Relaxed structures: MnSi2

In MnSi2, every Mn atom was replaced by Cr, Nb, Ta or W. Each began in the structure of MnSi2, and the atoms and the lattice relaxed within its symmetry.

MnSi2 (P6422), spin-polarized, relaxed in MS-PBEl (VASP):
{"group": "P6_422", "cell": {"a": 4.342, "c": 6.371}, "sites": [["Mn", "3c", 0, 0.5, "1/3"], ["Si", "6i", 0.1674, 0.3348, 0]]}

MnSi2 (P6422), spin-polarized, relaxed in HSE06 (our DFT code):
{"group": "P6_422", "cell": {"a": 4.312, "c": 6.378}, "sites": [["Mn", "3c", 0, 0.5, "1/3"], ["Si", "6i", 0.1678, 0.3357, 0]]}

CrSi2 (P6422), relaxed in MS-PBEl (VASP):
{"group": "P6_422", "cell": {"a": 4.385, "c": 6.323}, "sites": [["Cr", "3c", 0, 0.5, "1/3"], ["Si", "6i", 0.1657, 0.3314, 0]]}

CrSi2 (P6422), relaxed in HSE06 (our DFT code):
{"group": "P6_422", "cell": {"a": 4.351, "c": 6.28}, "sites": [["Cr", "3c", 0, 0.5, "1/3"], ["Si", "6i", 0.1661, 0.3322, 0]]}

WSi2 (P6422), relaxed in MS-PBEl (VASP):
{"group": "P6_422", "cell": {"a": 4.583, "c": 6.618}, "sites": [["Si", "6i", 0.1636, 0.3271, 0], ["W", "3c", 0, 0.5, "1/3"]]}

WSi2 (P6422), relaxed in HSE06 (our DFT code):
{"group": "P6_422", "cell": {"a": 4.577, "c": 6.591}, "sites": [["Si", "6i", 0.1634, 0.3269, 0], ["W", "3c", 0, 0.5, "1/3"]]}

WSi2 (P6422), held on the lattice of MnSi2, relaxed in r2SCAN (our DFT code):
{"group": "P6_422", "cell": {"a": 4.322, "c": 6.381}, "sites": [["Si", "6i", 0.1635, 0.327, 0], ["W", "3c", 0, 0.5, "1/3"]]}

WSi2 (P6422), held on the lattice of MnSi2, relaxed in PBEsol (our DFT code):
{"group": "P6_422", "cell": {"a": 4.325, "c": 6.368}, "sites": [["Si", "6i", 0.1636, 0.3272, 0], ["W", "3c", 0, 0.5, "1/3"]]}

WSi2 (P6422), held on the lattice of MnSi2, relaxed in MS-PBEl (VASP):
{"group": "P6_422", "cell": {"a": 4.342, "c": 6.371}, "sites": [["Si", "6i", 0.1633, 0.3266, 0], ["W", "3c", 0, 0.5, "1/3"]]}

WSi2 (P6422), held on the lattice of MnSi2, relaxed in HSE06 (our DFT code):
{"group": "P6_422", "cell": {"a": 4.312, "c": 6.378}, "sites": [["Si", "6i", 0.1635, 0.3269, 0], ["W", "3c", 0, 0.5, "1/3"]]}
